Computed properties of CrPt4AuP (P4/mmm)

CrPt4AuP was derived from CrPt4PdP (P4/mmm) by replacing Pd by Co, then replacing Co by Au.

How was it computed?
The geometry is from PBEsol (our DFT code, 420 eV cutoff) under symmetry constraints. Values from the hybrid HSE06 (our DFT code) and the machine-learned potential PET-OMat-S follow a separate relaxation.

Computing times, on virtual CPUs of a shared AMD EPYC server
Method | k-points | One run
PBEsol (our DFT code) | 11×11×6 | 90 s on 1 CPU
r2SCAN (our DFT code) | 11×11×6 | 59 s on 1 CPU
HSE06 (our DFT code) | 9×9×5 | 54 s on 12 CPUs
PET-OMat-S | n/a | under 1 s on 1 CPU
PBEsol+DMFT (w2dynamics) | 10×10×6 | not given
One run is the wall time to compute the 7-atom cell from scratch, at fixed geometry with those k-points, plus any analysis of its bands, orbitals and charges, which differs between methods. DMFT's k-points and times are for primitive cells, which can have fewer atoms, and one run covers its bands and all the iterations of its loop.

The formation energy's elemental references include orthorhombic P. HSE06 tends to make a metal's bands too wide and its moments too large, so a GGA is often nearer to measurement. The density of states is a broadened average over interpolated bands, and can be 20% or more from the value at the Fermi level itself. Bulk CrPt4AuP was computed with parallel spins. At its relaxed geometry under PBEsol, the lower of two antiparallel starts ends within 15 meV per magnetic atom, so the true order is left open.

Where are the atoms?
The crystal is tetragonal (P4/mmm). Its primitive cell in POSCAR format:
CrPt4AuP
1.0
3.9244 0 0
0 3.9244 0
0 0 6.8781
P Cr Au Pt
1 1 1 4
Direct
0.5 0.5 0.5
0 0 0
0.5 0.5 0
0 0.5 0.2933
0 0.5 0.7067
0.5 0 0.2933
0.5 0 0.7067

What does the calculation predict?
Property | PBEsol | HSE06 | PET-OMat-S
Formation energy (eV/atom) | −0.252 | −0.434 | −0.257
Spin moment per atom (μB) | 0.54 | 0.61 | n/a
Volume per atom (Å³) | 15.13 | 15.42 | 15.73
Bulk modulus (GPa) | 225 | n/a | 173
Density of states at E_F (states/eV per atom) | 0.74 | 0.37 | n/a

It has no band gap in PBEsol, and the states at the Fermi level are mainly Cr d and Pt d. It has none in HSE06 either. PBEsol in the program GPAW has no result, as it didn't converge within the allowed steps. Dynamical mean-field theory (PBEsol+DMFT in w2dynamics; U = 4.5 eV and J = 0.7 eV on Cr d; a static U of 2 eV on P p) describes the paramagnet at 600 K. Such results depend on U and J, and some true Mott insulators stay metals. The paramagnet is a metal whose carriers scatter strongly off the large moments of Cr, so no mass enhancement is given. It has unscreened d moments of up to 4.2 μB.

What is known of its stability?
At 0 K, PBEsol finds no imaginary vibration at the zone centre, though HSE06 finds it unstable, with imaginary vibration at the zone centre (down to 178i cm⁻¹).